Relaxed structures: Ti3WIr2

Films of Ti3WIr2 were cut with (110) or (101) faces. Each has the bulk's composition, and bare surfaces. Indices refer to the conventional cell of the ordered crystal (P4/mmm). On the cubic axes of the simpler crystal in which W and Ir aren't told apart, (110) is of the type {110} and (101) is of the type {310}. The in-plane lattice was held at the bulk's, and all atoms relaxed.

Ti3WIr2 (P4/mmm), relaxed in PBEsol:
{"group": "P4/mmm", "cell": {"a": 3.107, "c": 9.246}, "sites": [["Ir", "2h", 0.5, 0.5, 0.1613], ["Ti", "1a", 0, 0, 0], ["Ti", "2g", 0, 0, 0.3353], ["W", "1d", 0.5, 0.5, 0.5]]}

Ti3WIr2 (P4/mmm), relaxed in r2SCAN+rVV10:
{"group": "P4/mmm", "cell": {"a": 3.115, "c": 9.3}, "sites": [["Ir", "2h", 0.5, 0.5, 0.1609], ["Ti", "1a", 0, 0, 0], ["Ti", "2g", 0, 0, 0.3355], ["W", "1d", 0.5, 0.5, 0.5]]}

The (110) surface of Ti3WIr2 (P4/mmm), 8.8 Å film, relaxed in r2SCAN:
24
Lattice="9.3224 0 0 0 4.4176 0 0 0 19.5779" pbc="T T F"
Ti 0 2.209 6.403
W 4.661 0 6.474
Ti 3.051 2.209 6.481
Ti 6.271 2.209 6.481
Ir 1.528 0 6.671
Ir 7.795 0 6.671
Ti 0 0 8.679
Ti 3.114 0 8.667
Ti 6.208 0 8.667
Ir 1.501 2.209 8.68
W 4.661 2.209 8.658
Ir 7.822 2.209 8.68
Ir 1.501 0 10.898
W 4.661 0 10.92
Ir 7.822 0 10.898
Ti 0 2.209 10.899
Ti 3.114 2.209 10.911
Ti 6.208 2.209 10.911
Ir 1.528 2.209 12.907
Ir 7.795 2.209 12.907
Ti 3.051 0 13.097
Ti 6.271 0 13.097
W 4.661 2.209 13.104
Ti 0 0 13.175

The (110) surface of Ti3WIr2 (P4/mmm), 8.8 Å film, relaxed in PBEsol:
24
Lattice="9.2457 0 0 0 4.3935 0 0 0 19.5779" pbc="T T F"
Ti 0 2.197 6.417
W 4.623 0 6.517
Ti 3.026 2.197 6.495
Ti 6.22 2.197 6.495
Ir 1.515 0 6.68
Ir 7.731 0 6.68
Ti 0 0 8.686
Ti 3.087 0 8.678
Ti 6.158 0 8.678
Ir 1.492 2.197 8.684
W 4.623 2.197 8.668
Ir 7.754 2.197 8.684
Ir 1.492 0 10.894
W 4.623 0 10.91
Ir 7.754 0 10.894
Ti 0 2.197 10.892
Ti 3.087 2.197 10.9
Ti 6.158 2.197 10.9
Ir 1.515 2.197 12.898
Ir 7.731 2.197 12.898
Ti 3.026 0 13.083
Ti 6.22 0 13.083
W 4.623 2.197 13.061
Ti 0 0 13.161

The (110) surface of Ti3WIr2 (P4/mmm), 8.8 Å film, relaxed in r2SCAN+rVV10:
24
Lattice="9.2996 0 0 0 4.4046 0 0 0 19.5779" pbc="T T F"
Ti 0 2.202 6.405
W 4.65 0 6.48
Ti 3.044 2.202 6.481
Ti 6.256 2.202 6.481
Ir 1.525 0 6.677
Ir 7.775 0 6.677
Ti 0 0 8.683
Ti 3.106 0 8.672
Ti 6.193 0 8.672
Ir 1.499 2.202 8.685
W 4.65 2.202 8.66
Ir 7.801 2.202 8.685
Ir 1.499 0 10.893
W 4.65 0 10.918
Ir 7.801 0 10.893
Ti 0 2.202 10.895
Ti 3.106 2.202 10.906
Ti 6.193 2.202 10.906
Ir 1.525 2.202 12.901
Ir 7.775 2.202 12.901
Ti 3.044 0 13.097
Ti 6.256 0 13.097
W 4.65 2.202 13.098
Ti 0 0 13.173

The (101) surface of Ti3WIr2 (P4/mmm), 8.8 Å film, relaxed in r2SCAN:
18
Lattice="9.8318 0 0 0 3.1237 0 0 0 20.8719" pbc="T T F"
Ti 5.755 0 6.641
Ir 0.83 1.562 6.775
Ti 8.846 0 7.401
W 3.895 1.562 7.42
Ti 1.992 0 8.443
Ir 6.859 1.562 8.462
Ir 9.729 1.562 9.446
Ti 4.89 0 9.501
Ti 7.854 0 10.436
W 2.938 1.562 10.436
Ti 0.986 0 11.371
Ir 5.979 1.562 11.426
Ti 3.884 0 12.429
Ir 8.848 1.562 12.41
Ti 6.862 0 13.471
W 1.981 1.562 13.452
Ir 5.046 1.562 14.097
Ti 0.12 0 14.231

The (101) surface of Ti3WIr2 (P4/mmm), 8.8 Å film, relaxed in PBEsol:
18
Lattice="9.7537 0 0 0 3.1067 0 0 0 20.8719" pbc="T T F"
Ti 5.715 0 6.662
Ir 0.868 1.553 6.784
Ti 8.79 0 7.409
W 3.858 1.553 7.443
Ti 1.975 0 8.472
Ir 6.814 1.553 8.465
Ir 9.654 1.553 9.44
Ti 4.866 0 9.5
Ti 7.791 0 10.436
W 2.915 1.553 10.436
Ti 0.964 0 11.372
Ir 5.929 1.553 11.431
Ti 3.854 0 12.4
Ir 8.769 1.553 12.407
W 1.971 1.553 13.428
Ti 6.793 0 13.463
Ir 4.961 1.553 14.088
Ti 0.114 0 14.21

The (101) surface of Ti3WIr2 (P4/mmm), 8.8 Å film, relaxed in r2SCAN+rVV10:
18
Lattice="9.8073 0 0 0 3.1145 0 0 0 20.8719" pbc="T T F"
Ti 5.746 0 6.639
Ir 0.839 1.557 6.778
Ti 8.823 0 7.399
W 3.884 1.557 7.424
Ti 1.986 0 8.451
Ir 6.846 1.557 8.467
Ir 9.707 1.557 9.446
Ti 4.88 0 9.5
Ti 7.834 0 10.436
W 2.931 1.557 10.436
Ti 0.981 0 11.372
Ir 5.961 1.557 11.426
Ti 3.875 0 12.421
Ir 8.823 1.557 12.405
W 1.977 1.557 13.448
Ti 6.846 0 13.473
Ir 5.023 1.557 14.094
Ti 0.116 0 14.233
